Relaxed structures: Sc3Al2N5

Biaxial strain was applied to Sc3Al2N5 in the (0001) plane. Positive strain is tensile. Indices refer to the conventional cell of the ordered crystal (R-3m). On the cubic axes of the simpler crystal in which Al and Sc aren't told apart, (0001) is of the type {111}. The atoms and the rest of the lattice relaxed, so that the only stress is the imposed one.

Sc3Al2N5 (R-3m), -1.5% biaxial strain in the (0001) plane, relaxed in PBE (VASP):
{"group": "R-3m", "cell": {"a": 3.034, "c": 37.859}, "sites": [["Al", "6c", 0, 0, 0.1976], ["N", "3b", 0, 0, 0.5], ["N", "6c", 0, 0, 0.1059], ["N", "6c", 0, 0, 0.2981], ["Sc", "3a", 0, 0, 0], ["Sc", "6c", 0, 0, 0.4038]]}

Sc3Al2N5 (R-3m), -3% biaxial strain in the (0001) plane, relaxed in PBE (VASP):
{"group": "R-3m", "cell": {"a": 2.987, "c": 38.06}, "sites": [["Al", "6c", 0, 0, 0.1975], ["N", "3b", 0, 0, 0.5], ["N", "6c", 0, 0, 0.1061], ["N", "6c", 0, 0, 0.2981], ["Sc", "3a", 0, 0, 0], ["Sc", "6c", 0, 0, 0.4039]]}

Sc3Al2N5 (R-3m), -4.5% biaxial strain in the (0001) plane, relaxed in PBE (VASP):
{"group": "R-3m", "cell": {"a": 2.941, "c": 38.266}, "sites": [["Al", "6c", 0, 0, 0.1974], ["N", "3b", 0, 0, 0.5], ["N", "6c", 0, 0, 0.1063], ["N", "6c", 0, 0, 0.298], ["Sc", "3a", 0, 0, 0], ["Sc", "6c", 0, 0, 0.404]]}

Sc3Al2N5 (R-3m), -4.5% biaxial strain in the (0001) plane, other dimensions held, relaxed in PBE (VASP):
{"group": "R-3m", "cell": {"a": 2.941, "c": 37.663}, "sites": [["Al", "6c", 0, 0, 0.1974], ["N", "3b", 0, 0, 0.5], ["N", "6c", 0, 0, 0.1063], ["N", "6c", 0, 0, 0.298], ["Sc", "3a", 0, 0, 0], ["Sc", "6c", 0, 0, 0.4041]]}
